SrAg2S2 (I41/amd)

The starting structure is a calculated one, made by putting other elements into a structure from the Materials Project or the Crystallography Open Database and relaxing it with the learned potential PET-OMat.

The geometry is from HSE06 (our DFT code, 420 eV cutoff) under symmetry constraints. Single-point runs followed with LAK (VASP). Values from r2SCAN (our DFT code) and the machine-learned potential PET-OMat-S follow a separate relaxation.

Computing times, on virtual CPUs of a shared AMD EPYC server
Method | k-points | One run
HSE06 (our DFT code) | 5×5×5 | 58 s on 4 CPUs
r2SCAN (our DFT code) | 5×5×5 | 47 s on 1 CPU
LAK (VASP) | 5×5×5 | not given
M11-L (VASP) | 5×5×5 | not given
M08-SO (VASP) | 3×3×3 | not given
PET-OMat-S | n/a | under 1 s on 1 CPU
One run is the wall time to compute the 10-atom cell from scratch, at fixed geometry with those k-points, plus any analysis of its bands, orbitals and charges, which differs between methods.

The formation energy's elemental references include the S8 molecule.

Property | HSE06 | r2SCAN | PET-OMat-S | LAK
Band gap (eV) | 3.08 | 2.49 | n/a | 2.73
Formation energy (eV/atom) | −1.027 | −1.073 | −0.919 | n/a
Volume per atom (Å³) | 24.30 | 23.88 | 24.49 | n/a
Bulk modulus (GPa) | n/a | n/a | 38 | n/a
Harmonic-mean electron mass (m_e) | n/a | 0.343 | n/a | 0.300
Harmonic-mean hole mass (m_e) | n/a | 0.51 | n/a | 0.57

In HSE06 the gap is direct. M08-SO typically makes a semiconductor's gap 1.7 eV too wide. The hybrid M08-SO in the program VASP disagrees on the band gap, giving 4.85 eV.

At 0 K, HSE06 finds no imaginary vibration at the zone centre, though PBEsol in our DFT code finds a vibration that is very soft or unstable.

The crystal is tetragonal (I41/amd). Its primitive cell in extended XYZ format, in Å:
10
Lattice="0 6.4055 -4.355 0 6.4055 4.355 4.355 -6.4055 0" pbc="T T T"
S 0 9.831 0
S 2.177 6.183 -2.177
S 2.177 0.223 -2.177
S 0 2.98 0
Sr 0 0 0
Sr 2.177 3.203 -2.177
Ag 3.266 1.601 1.089
Ag 3.266 -1.601 -1.089
Ag 1.089 8.007 -1.089
Ag 1.089 4.804 1.089

Sr has 6 S at 2.98 to 3.09 Å.